Relaxed structures: TaW4S9Te

One point defect at a time was put into TaW4S9Te: S vacancy (site 6 of 9); Te-on-W antisite (site 1 of 4). The perfect cell has 45 atoms. Its lattice was held, and the atoms relaxed.

A neutral S vacancy (site 6 of 9) in TaW4S9Te (R3m), 45-atom cell, relaxed in r2SCAN+rVV10:
44
Lattice="4.8544 2.8027 0 0 5.6054 0 0 -1.8685 31.3256" pbc="T T T"
S 0 1.87 1.301
S 3.235 1.868 1.301
S 1.62 4.671 1.301
Te 1.618 0.934 4.625
Te 0 3.737 4.625
Te 3.236 3.737 4.625
W 0 1.869 6.571
W 3.236 1.869 6.571
W 1.618 4.671 6.571
S 1.618 0.934 8.082
S 0 3.737 8.082
S 3.236 3.737 8.082
S 0 0 11.107
S 1.618 2.803 11.107
S 3.236 5.605 11.107
W 1.618 0.934 12.646
W 0 3.737 12.646
W 3.236 3.737 12.646
S 0 0 14.185
S 1.618 2.803 14.185
S 3.236 5.605 14.185
S 0 1.869 17.248
S 3.237 1.868 17.248
S 1.617 4.67 17.248
W 0 0.001 18.788
W 1.62 2.802 18.788
W 3.235 5.604 18.788
S 0 1.873 20.327
S 3.241 1.866 20.327
S 1.614 4.668 20.327
S 1.618 0.934 23.264
S 3.236 3.737 23.264
S 0 3.737 23.807
Ta 0 1.67 24.901
Ta 3.064 1.968 24.901
Ta 1.79 4.77 24.901
S 1.618 0.934 26.56
S 3.236 3.737 26.56
S 0 -0.003 29.545
S 1.615 2.805 29.545
S 3.239 5.607 29.545
W 1.618 0.934 31.085
W 0 3.737 31.091
W 3.236 3.737 31.085

A neutral S vacancy (site 6 of 9) in TaW4S9Te (R3m), 45-atom cell, relaxed in rVV10:
44
Lattice="4.9228 2.8422 0 0 5.6844 0 0 -1.8948 31.2888" pbc="T T T"
S 0 1.896 1.312
S 3.28 1.894 1.312
S 1.642 4.736 1.312
Te 1.641 0.947 4.594
Te 0 3.79 4.594
Te 3.282 3.79 4.594
W 0 1.895 6.576
W 3.282 1.895 6.576
W 1.641 4.737 6.576
S 1.641 0.947 8.107
S 0 3.79 8.107
S 3.282 3.79 8.107
S 0 0 11.077
S 1.641 2.842 11.077
S 3.282 5.684 11.077
W 1.641 0.947 12.638
W 0 3.789 12.638
W 3.282 3.789 12.638
S 0 0 14.197
S 1.641 2.842 14.197
S 3.282 5.684 14.197
S 0 1.896 17.197
S 3.283 1.894 17.197
S 1.64 4.736 17.197
W 0 0.002 18.759
W 1.643 2.841 18.759
W 3.28 5.683 18.759
S 0 1.901 20.319
S 3.287 1.892 20.319
S 1.635 4.734 20.319
S 1.641 0.948 23.213
S 3.282 3.79 23.213
S 0 3.79 23.794
Ta 0 1.686 24.876
Ta 3.101 1.999 24.876
Ta 1.822 4.841 24.876
S 1.641 0.948 26.557
S 3.282 3.79 26.557
S 0 -0.004 29.477
S 1.638 2.844 29.477
S 3.285 5.686 29.477
W 1.641 0.947 31.038
W 0 3.79 31.045
W 3.282 3.79 31.038

A neutral Te-on-W antisite (site 1 of 4) in TaW4S9Te (R3m), 45-atom cell, relaxed in r2SCAN+rVV10:
45
Lattice="4.8544 2.8027 0 0 5.6054 0 0 -1.8685 31.3256" pbc="T T T"
S 0 1.873 1.297
S 3.236 1.873 1.297
S 1.618 4.676 1.297
Te 1.618 0.937 4.613
Te 0 3.739 4.613
Te 3.236 3.739 4.613
W 0 1.871 6.561
W 3.236 1.871 6.561
W 1.618 4.674 6.561
S 1.618 0.937 8.069
S 0 3.739 8.069
S 3.236 3.739 8.069
S 0 0.004 11.082
S 1.618 2.807 11.082
S 3.236 5.61 11.082
W 1.618 0.939 12.622
W 0 3.741 12.622
W 3.236 3.742 12.62
S 1.62 2.808 14.158
S 4.853 2.808 14.158
S 3.236 5.609 14.164
S 0.21 1.799 17.21
S 3.236 2.014 17.247
S 1.408 4.602 17.21
W 1.663 2.818 18.828
W 4.809 2.818 18.828
Te 3.236 5.337 18.83
S 0.208 1.799 20.445
S 3.236 2.013 20.402
S 1.41 4.602 20.445
S 1.622 0.947 23.388
S 3.236 3.751 23.385
S 4.851 6.552 23.388
Ta 0.002 1.88 24.967
Ta 3.236 1.885 24.968
Ta 1.616 4.683 24.967
S 1.618 0.947 26.549
S 0 3.75 26.549
S 3.236 3.751 26.549
S 0 0.005 29.542
S 1.618 2.808 29.542
S 3.236 5.61 29.542
W 1.618 0.939 31.084
W 0 3.742 31.084
W 3.236 3.742 31.084

A neutral Te-on-W antisite (site 1 of 4) in TaW4S9Te (R3m), 45-atom cell, relaxed in rVV10:
45
Lattice="4.9228 2.8422 0 0 5.6844 0 0 -1.8948 31.2888" pbc="T T T"
S 0 1.898 1.318
S 3.282 1.898 1.318
S 1.641 4.74 1.318
Te 1.641 0.948 4.584
Te 0 3.791 4.584
Te 3.282 3.791 4.584
W 0 1.896 6.568
W 3.282 1.896 6.568
W 1.641 4.738 6.568
S 1.641 0.948 8.095
S 0 3.791 8.095
S 3.282 3.791 8.095
S 0 0.005 11.049
S 1.641 2.847 11.049
S 3.282 5.69 11.05
W 1.642 0.952 12.61
W 3.282 3.796 12.608
W 4.922 6.637 12.61
S 1.643 2.848 14.165
S 4.921 2.848 14.165
S 3.282 5.689 14.174
S 0.224 1.819 17.149
S 1.417 4.662 17.149
S 3.282 2.063 17.185
W 1.685 2.86 18.796
W 4.879 2.86 18.796
Te 3.282 5.415 18.794
S 0.221 1.82 20.44
S 3.282 2.062 20.397
S 1.42 4.662 20.44
S 1.646 0.959 23.339
S 3.282 3.804 23.335
S 4.918 6.643 23.339
Ta 0.002 1.906 24.937
Ta 3.282 1.911 24.939
Ta 1.639 4.748 24.937
S 1.641 0.96 26.54
S 0 3.802 26.54
S 3.282 3.804 26.539
S 0 0.003 29.484
S 1.641 2.845 29.484
S 3.282 5.687 29.484
W 1.641 0.95 31.047
W 0 3.793 31.047
W 3.282 3.793 31.047
